YbPdPt4 (Cmmm)

This crystal was built from LuNi5 (P6/mmm) by replacing Ni by Pt, then replacing Lu by Yb, then replacing 20% of the Pt by Pd in an ordered pattern.

Method
The geometry is from r2SCAN (VASP, 450 eV cutoff) under symmetry constraints. Values from PBEsol (VASP) and the machine-learned potential SevenNet-0 follow a separate relaxation.

Computing times, on virtual CPUs of a shared Intel Xeon server
Method | k-points | One run
r2SCAN (VASP) | 9×9×9 | 3.4 min on 2 CPUs
PBEsol (VASP) | 9×9×9 | 2.9 min on 1 CPU
LAK (VASP) | 9×9×9 | 3 min on 4 CPUs
SevenNet-0 | n/a | under 1 s on 1 CPU
One run is the wall time to compute the 6-atom cell from scratch, at fixed geometry with those k-points, plus any analysis of its bands, orbitals and charges, which differs between methods.

r2SCAN: The 4f electrons are frozen in the core as in Yb2+, so there are no 4f levels or moments. PBEsol: The 4f electrons are frozen in the core as in Yb2+, so there are no 4f levels or moments. r2SCAN (VASP): With the Yb_2 pseudopotential, volumes can be far from those in all-electron runs with the same functional: YbO's is 5% smaller and YbF2's over 10% smaller, while YbS's is 4% larger. PBEsol (VASP): With the Yb_2 pseudopotential, volumes can be far from those in all-electron runs with the same functional: YbO's is 5% smaller and YbF2's over 10% smaller, while YbS's is 4% larger. The density of states is a broadened average over interpolated bands, and can be 20% or more from the value at the Fermi level itself.

Properties
Formation energy (eV/atom): r2SCAN gives −0.643, PBEsol gives −0.550, SevenNet-0 gives −0.570
Volume per atom (Å³): r2SCAN gives 17.86, PBEsol gives 17.47, SevenNet-0 gives 18.28
Bulk modulus (GPa): SevenNet-0 gives 153
Density of states within 0.4 eV of E_F (states/eV per atom): r2SCAN gives 0.67, PBEsol gives 0.70

It has no band gap in r2SCAN, and the states at the Fermi level are mainly Pt d. In ABINIT, PBEsol gives a formation energy of −0.486 eV/atom (while in VASP it gives −0.550 eV/atom) and a density of states within 0.4 eV of E_F of 3.25 states/eV per atom (while in VASP it gives 0.70 states/eV per atom). All-electron PBEsol in the program FLEUR disagrees on the density of states within 0.4 eV of E_F, giving 2.74 states/eV per atom.

Stability
At 0 K, SevenNet-0 finds it unstable, with imaginary vibration in a supercell of 48 atoms (down to 38i cm⁻¹).

Structure
The crystal is orthorhombic (Cmmm). Its primitive cell in extended XYZ format, in Å:
6
Lattice="0 4.5935 2.6414 0 -4.6027 2.6574 4.3971 0 0" pbc="T T T"
Pd 2.199 -2.301 1.329
Pt 0 -1.525 2.673
Pt 0 1.516 2.626
Pt 2.199 2.297 1.321
Pt 2.199 -0.005 2.649
Yb 0 0 0